Relaxed structures from a DFT study of Te on Sb's site in AlSb (F-43m)

They can include metastable forms and reference structures, such as a clean host or a free molecule. Learned potentials proposed many of the starting structures, and made any amorphous part.

A periodic cell (Al27Sb26Te, charge -1), relaxed in HSE06:
54
Lattice="9.2372 0 -9.2372 0 9.2372 -9.2372 9.2372 9.2372 0" pbc="T T T"
Al 12.294 12.308 -18.425
Al 15.406 15.406 -18.415
Te 10.658 10.661 -17.059
Sb 13.835 13.83 -16.906
Sb 16.916 16.963 -16.881
Al 12.318 9.315 -15.394
Al 9.294 12.308 -15.419
Al 15.385 12.314 -15.36
Al 12.334 15.39 -15.38
Al 18.454 15.413 -15.403
Sb 10.785 7.727 -13.876
Sb 7.713 10.808 -13.867
Sb 10.81 13.832 -13.876
Sb 13.904 10.746 -13.807
Sb 16.949 13.864 -13.846
Sb 13.873 16.951 -13.839
Al 9.233 3.083 -12.305
Al 6.172 6.163 -12.305
Al 12.336 6.205 -12.287
Al 9.25 9.261 -12.319
Al 12.354 12.315 -12.327
Al 6.185 12.352 -12.292
Al 9.299 15.409 -12.305
Sb 10.789 4.623 -10.769
Sb 7.707 7.723 -10.771
Sb 4.611 10.806 -10.764
Sb 10.791 10.801 -10.772
Sb 7.718 13.905 -10.758
Sb 13.869 13.864 -10.763
Sb 10.83 16.965 -10.792
Sb 13.878 7.725 -10.729
Sb 17.027 10.834 -10.685
Al 12.313 15.413 -9.258
Al 6.172 3.084 -9.242
Al 9.246 6.168 -9.23
Al 6.159 9.26 -9.227
Al 12.315 9.252 -9.224
Al 9.238 12.332 -9.239
Sb 7.711 4.622 -7.685
Sb 4.601 7.728 -7.69
Sb 10.79 7.706 -7.687
Sb 7.703 10.802 -7.687
Sb 13.857 10.805 -7.685
Sb 10.78 13.883 -7.697
Al 9.255 9.253 -6.164
Al 6.15 0.012 -6.143
Al 3.092 3.119 -6.147
Al 6.192 6.206 -6.141
Sb 4.64 4.663 -4.601
Sb 7.751 7.725 -4.601
Sb 10.791 10.804 -4.618
Al 3.094 0.01 -3.086
Al 6.275 9.24 -2.969
Al 8.198 8.156 -1.038

A periodic cell (Al27Sb26Te, charge +1), relaxed in DD-RSH-CAM:
54
Lattice="9.2372 0 -9.2372 0 9.2372 -9.2372 9.2372 9.2372 0" pbc="T T T"
Te 10.776 10.768 -16.936
Sb 13.866 13.866 -16.912
Sb 16.933 16.932 -16.919
Sb 10.762 7.697 -13.852
Sb 7.697 10.767 -13.855
Sb 16.936 13.867 -13.854
Sb 13.862 16.944 -13.853
Sb 13.869 10.802 -13.844
Sb 10.804 13.867 -13.849
Al 6.16 6.164 -12.317
Al 9.243 9.246 -12.303
Al 12.318 12.317 -12.296
Sb 10.756 4.628 -10.786
Sb 7.694 7.707 -10.782
Sb 13.854 7.702 -10.773
Sb 4.62 10.764 -10.779
Sb 10.78 10.78 -10.771
Sb 16.928 10.8 -10.786
Sb 7.701 13.852 -10.776
Sb 13.861 13.868 -10.776
Sb 10.793 16.93 -10.782
Al 9.24 6.181 -9.241
Al 6.171 9.243 -9.233
Al 12.317 9.24 -9.236
Al 9.238 12.313 -9.238
Al 15.379 12.314 -9.235
Al 12.31 15.38 -9.23
Sb 7.694 4.629 -7.724
Sb 4.622 7.694 -7.715
Sb 10.779 7.705 -7.7
Sb 7.704 10.779 -7.698
Sb 13.849 10.781 -7.698
Sb 10.776 13.846 -7.698
Al 3.079 3.077 -6.157
Al 6.16 6.155 -6.151
Al 12.32 6.181 -6.16
Al 9.239 9.236 -6.164
Al 15.385 9.244 -6.164
Al 6.18 12.316 -6.159
Al 9.246 15.382 -6.164
Al 9.188 3.142 -6.107
Al 3.137 9.191 -6.101
Sb 4.618 4.617 -4.62
Sb 7.704 7.698 -4.626
Sb 10.775 10.776 -4.628
Al 6.158 3.085 -3.079
Al 3.091 6.158 -3.079
Al 9.228 6.155 -3.08
Al 6.162 9.218 -3.079
Al 12.312 9.242 -3.092
Al 9.242 12.313 -3.099
Al 9.186 9.189 -0.054
Al 3.129 3.139 -0.048
Al 6.16 6.157 -0.012

A periodic cell (Al27Sb26Te, net moment 1 μB), relaxed in DD-RSH-CAM:
54
Lattice="9.2372 0 -9.2372 0 9.2372 -9.2372 9.2372 9.2372 0" pbc="T T T"
Te 10.773 10.773 -16.945
Sb 13.851 13.86 -16.933
Sb 16.926 16.93 -16.925
Al 15.391 18.471 -15.392
Sb 10.758 7.698 -13.857
Sb 13.859 10.802 -13.858
Sb 10.782 13.858 -13.865
Sb 16.932 13.864 -13.86
Sb 13.858 16.935 -13.858
Sb 7.683 10.775 -13.845
Al 6.161 6.161 -12.317
Al 9.236 9.243 -12.311
Al 12.312 12.32 -12.312
Al 12.322 18.467 -12.327
Sb 10.766 4.63 -10.782
Sb 7.7 7.706 -10.781
Sb 13.849 7.71 -10.773
Sb 4.631 10.77 -10.797
Sb 10.778 10.783 -10.777
Sb 16.925 10.804 -10.791
Sb 7.694 13.863 -10.786
Sb 13.856 13.864 -10.782
Sb 10.787 16.929 -10.79
Al 9.241 6.172 -9.237
Al 6.167 9.24 -9.244
Al 12.319 9.248 -9.232
Al 9.231 12.316 -9.248
Al 15.385 12.321 -9.235
Al 12.31 15.38 -9.24
Sb 7.697 4.632 -7.713
Sb 4.619 7.698 -7.721
Sb 10.784 7.708 -7.697
Sb 7.701 10.782 -7.703
Sb 13.859 10.785 -7.691
Sb 10.778 13.846 -7.702
Al 3.089 3.083 -6.152
Al 6.162 6.159 -6.155
Al 12.317 6.159 -6.161
Al 9.246 9.248 -6.163
Al 6.167 12.32 -6.169
Al 9.239 15.379 -6.168
Al 9.166 3.096 -6.107
Al 3.127 9.182 -6.115
Sb 4.623 4.632 -4.617
Sb 7.703 7.712 -4.632
Sb 10.787 10.783 -4.62
Al 6.157 3.078 -3.082
Al 9.222 6.15 -3.096
Al 3.087 6.16 -3.077
Al 6.155 9.223 -3.086
Al 9.242 12.32 -3.095
Al 3.138 3.097 -0.073
Al 9.178 9.177 -0.06
Al 6.149 6.15 -0.017

A periodic cell (Al27Sb26Te, charge -1), relaxed in DD-RSH-CAM:
54
Lattice="9.2372 0 -9.2372 0 9.2372 -9.2372 9.2372 9.2372 0" pbc="T T T"
Al 12.287 12.302 -18.42
Al 15.405 15.405 -18.41
Te 10.645 10.648 -17.073
Sb 13.832 13.827 -16.906
Sb 16.92 16.969 -16.883
Al 12.312 9.321 -15.4
Al 9.299 12.302 -15.425
Al 15.385 12.314 -15.36
Al 12.335 15.39 -15.38
Al 18.455 15.414 -15.403
Sb 10.786 7.729 -13.878
Sb 7.715 10.81 -13.868
Sb 10.811 13.83 -13.879
Sb 13.903 10.745 -13.809
Sb 16.95 13.864 -13.846
Sb 13.873 16.952 -13.838
Al 9.233 3.082 -12.304
Al 6.172 6.162 -12.305
Al 12.337 6.206 -12.287
Al 9.25 9.261 -12.32
Al 12.354 12.315 -12.327
Al 6.186 12.353 -12.291
Al 9.304 15.407 -12.306
Al 15.512 9.246 -12.206
Sb 10.79 4.622 -10.768
Sb 7.708 7.723 -10.77
Sb 4.61 10.808 -10.763
Sb 10.79 10.802 -10.773
Sb 7.719 13.91 -10.758
Sb 13.869 13.865 -10.762
Sb 10.829 16.97 -10.788
Sb 13.883 7.726 -10.728
Sb 17.034 10.831 -10.677
Al 12.312 15.414 -9.257
Al 6.173 3.083 -9.241
Al 9.246 6.167 -9.23
Al 6.158 9.26 -9.227
Al 12.315 9.251 -9.224
Al 9.237 12.333 -9.24
Sb 7.712 4.62 -7.684
Sb 4.599 7.73 -7.689
Sb 10.79 7.706 -7.688
Sb 7.703 10.802 -7.687
Sb 13.857 10.805 -7.686
Sb 10.78 13.883 -7.697
Al 9.254 9.253 -6.164
Al 6.151 0.013 -6.142
Al 3.092 3.119 -6.147
Al 6.192 6.207 -6.14
Sb 4.64 4.664 -4.601
Sb 7.752 7.726 -4.597
Sb 10.791 10.804 -4.618
Al 3.095 0.012 -3.086
Al 8.195 8.152 -1.04
